Relaxed structures: Rb2Cd2SSe2

Films of Rb2Cd2SSe2 with (110) faces were cut to different thicknesses. Each has the bulk's composition, and bare surfaces. Indices refer to the conventional cell of the ordered crystal (C2/m). The in-plane lattice was held at the bulk's, and all atoms relaxed.

Rb2Cd2SSe2 (C2/m), relaxed in r2SCAN+D3(BJ)-ATM:
{"group": "C2/m", "cell": {"a": 14.256, "b": 4.347, "c": 8.296, "beta": 122.74}, "sites": [["Cd", "4i", 0.1935, 0, 0.0795], ["Rb", "4i", 0.06, 0.5, 0.3315], ["S", "2a", 0, 0, 0], ["Se", "4i", 0.1842, 0, 0.7365]]}

The (110) surface of Rb2Cd2SSe2 (C2/m), 4.1 Å film, relaxed in HSE06:
7
Lattice="7.5843 -0.0278 0 -3.1644 7.1801 0 0 0 16.5795" pbc="T T F"
Rb 2.807 5.101 6.888
Se -0.615 6.022 7.311
Cd 1.08 0.775 8.189
S 6.303 0.764 8.29
Cd 3.942 0.781 8.39
Se 2.472 2.714 9.268
Rb -0.949 3.635 9.692

The (110) surface of Rb2Cd2SSe2 (C2/m), 4.1 Å film, relaxed in PBEsol:
7
Lattice="7.4494 0.0001 0 -3.0821 7.0673 0 0 0 16.5795" pbc="T T F"
Rb 2.817 5.042 6.9
Se -0.574 5.899 7.294
Cd 1.082 0.786 8.17
S 6.194 0.776 8.29
Cd 3.856 0.766 8.41
Se 2.43 2.72 9.286
Rb -0.961 3.577 9.68

The (110) surface of Rb2Cd2SSe2 (C2/m), 4.1 Å film, relaxed in r2SCAN:
7
Lattice="7.5158 -0.0242 0 -3.1326 7.1635 0 0 0 16.5795" pbc="T T F"
Rb 2.849 5.088 6.863
Se -0.625 5.985 7.296
Cd 1.085 0.8 8.18
S 6.246 0.765 8.29
Cd 3.892 0.755 8.4
Se 2.469 2.733 9.284
Rb -1.005 3.63 9.716

The (110) surface of Rb2Cd2SSe2 (C2/m), 4.1 Å film, relaxed in r2SCAN+D3(BJ)-ATM:
7
Lattice="7.4505 -0.0401 0 -3.1205 7.1178 0 0 0 16.5795" pbc="T T F"
Rb 2.86 5.036 6.846
Se -0.654 5.923 7.28
Cd 1.083 0.821 8.157
S 6.19 0.746 8.29
Cd 3.847 0.712 8.423
Se 2.464 2.728 9.299
Rb -1.05 3.615 9.734

The (110) surface of Rb2Cd2SSe2 (C2/m), 8.1 Å film, relaxed in HSE06:
14
Lattice="7.5843 -0.0278 0 -3.1644 7.1801 0 0 0 20.6451" pbc="T T F"
Rb 2.836 5.159 6.671
S 6.634 1.084 7.525
Se -0.339 6.101 7.6
Cd 4.281 0.97 8.084
Cd 1.074 0.492 8.837
Se 2.783 2.774 9.255
Rb -1.218 3.65 9.663
Rb 1.794 5.877 10.982
Se -2.207 6.754 11.39
Cd 2.666 1.856 11.808
Cd -0.541 1.377 12.561
Se 0.915 3.427 13.045
S 4.691 1.236 13.12
Rb 5.324 4.341 13.974

The (110) surface of Rb2Cd2SSe2 (C2/m), 8.1 Å film, relaxed in PBEsol:
14
Lattice="7.4494 0.0001 0 -3.0821 7.0673 0 0 0 20.6451" pbc="T T F"
Rb 2.909 5.121 6.747
S 6.567 1.159 7.487
Se -0.257 5.987 7.656
Cd 4.247 0.985 8.108
Cd 1.075 0.503 8.849
Se 2.746 2.767 9.281
Rb -1.15 3.573 9.701
Rb 1.75 5.822 10.944
Se -2.146 6.628 11.364
Cd 2.608 1.825 11.796
Cd -0.564 1.342 12.537
Se 0.857 3.408 12.989
S 4.565 1.169 13.158
Rb 5.141 4.274 13.898

The (110) surface of Rb2Cd2SSe2 (C2/m), 8.1 Å film, relaxed in r2SCAN:
14
Lattice="7.5158 -0.0242 0 -3.1326 7.1635 0 0 0 20.6451" pbc="T T F"
Rb 2.918 5.159 6.686
S 6.6 1.134 7.507
Se -0.312 6.065 7.613
Cd 4.253 0.973 8.08
Cd 1.075 0.49 8.842
Se 2.767 2.787 9.263
Rb -1.181 3.626 9.719
Rb 1.756 5.882 10.926
Se -2.192 6.72 11.382
Cd 2.633 1.855 11.803
Cd -0.546 1.371 12.565
Se 0.887 3.443 13.032
S 4.624 1.186 13.138
Rb 5.172 4.325 13.959

The (110) surface of Rb2Cd2SSe2 (C2/m), 8.1 Å film, relaxed in r2SCAN+D3(BJ)-ATM:
14
Lattice="7.4505 -0.0401 0 -3.1205 7.1178 0 0 0 20.6451" pbc="T T F"
Rb 2.909 5.111 6.685
S 6.526 1.133 7.509
Se -0.359 5.992 7.598
Cd 4.183 0.949 8.068
Cd 1.043 0.472 8.851
Se 2.726 2.775 9.263
Rb -1.187 3.593 9.751
Rb 1.737 5.844 10.894
Se -2.176 6.662 11.383
Cd 2.627 1.847 11.794
Cd -0.512 1.371 12.577
Se 0.909 3.445 13.047
S 4.595 1.146 13.136
Rb 5.091 4.286 13.96

The (110) surface of Rb2Cd2SSe2 (C2/m), 12.2 Å film, relaxed in HSE06:
21
Lattice="7.5843 -0.0278 0 -3.1644 7.1801 0 0 0 24.7107" pbc="T T F"
Rb 3.612 5.09 6.563
Se -0.667 5.937 7.572
S 6.394 0.865 7.711
Cd 3.995 0.791 7.999
Cd 0.935 0.396 8.934
Se 2.538 2.758 9.015
Rb -1.203 3.429 9.878
Rb 2.094 5.927 10.689
Se -2.003 6.798 11.529
Cd 2.696 1.91 11.551
S 5.022 1.556 12.355
Cd -0.237 1.229 13.159
Se 1.297 3.521 13.182
Rb 4.785 4.365 14.021
Rb 0.497 6.891 14.832
Se -0.079 0.381 15.695
Cd 1.524 2.743 15.777
Cd 6.049 2.321 16.712
S 3.649 2.247 16.999
Se -0.038 4.382 17.139
Rb 3.267 5.201 18.148

The (110) surface of Rb2Cd2SSe2 (C2/m), 12.2 Å film, relaxed in PBEsol:
21
Lattice="7.4494 0.0001 0 -3.0821 7.0673 0 0 0 24.7107" pbc="T T F"
Rb 3.564 5.034 6.663
S 6.317 0.939 7.717
Se -0.578 5.802 7.66
Cd 3.942 0.801 8.074
Cd 0.924 0.372 8.981
Se 2.462 2.755 9.038
Rb -1.135 3.357 9.952
Rb 2.068 5.854 10.709
Cd 2.636 1.91 11.545
Se -1.909 6.658 11.546
S 4.938 1.552 12.355
Cd -0.209 1.194 13.166
Se 1.253 3.513 13.165
Rb 4.726 4.317 14.001
Rb 0.48 6.814 14.759
Se -0.036 0.349 15.672
Cd 1.503 2.732 15.729
Cd 5.935 2.303 16.637
S 3.56 2.165 16.994
Se -0.077 4.369 17.051
Rb 3.231 5.137 18.047

The (110) surface of Rb2Cd2SSe2 (C2/m), 12.2 Å film, relaxed in r2SCAN:
21
Lattice="7.5158 -0.0242 0 -3.1326 7.1635 0 0 0 24.7107" pbc="T T F"
Rb 3.533 5.089 6.584
Se -0.604 5.916 7.594
S 6.371 0.926 7.702
Cd 3.978 0.823 8.028
Cd 0.941 0.384 8.945
Se 2.51 2.789 9.026
Rb -1.159 3.436 9.92
Rb 2.045 5.917 10.675
Cd 2.661 1.928 11.55
Se -1.954 6.757 11.533
S 4.977 1.555 12.355
Cd -0.222 1.206 13.161
Se 1.26 3.541 13.177
Rb 4.777 4.356 14.035
Rb 0.464 6.861 14.79
Se -0.072 0.345 15.685
Cd 1.498 2.749 15.765
Cd 5.976 2.287 16.682
S 3.583 2.184 17.009
Se -0.09 4.381 17.116
Rb 3.289 5.184 18.126

The (110) surface of Rb2Cd2SSe2 (C2/m), 12.2 Å film, relaxed in r2SCAN+D3(BJ)-ATM:
21
Lattice="7.4505 -0.0401 0 -3.1205 7.1178 0 0 0 24.7107" pbc="T T F"
Rb 3.411 5.07 6.598
Se -0.593 5.87 7.605
S 6.335 0.968 7.693
Cd 3.951 0.836 8.044
Cd 0.932 0.381 8.952
Se 2.486 2.796 9.045
Rb -1.16 3.438 9.944
Rb 1.995 5.872 10.683
Se -1.947 6.69 11.528
Cd 2.625 1.921 11.553
S 4.93 1.533 12.355
Cd -0.215 1.185 13.157
Se 1.237 3.534 13.182
Rb 4.746 4.311 14.028
Rb 0.45 6.786 14.767
Se -0.076 0.309 15.666
Cd 1.478 2.725 15.759
Cd 5.91 2.229 16.667
S 3.525 2.098 17.018
Se -0.117 4.353 17.106
Rb 3.329 5.113 18.112
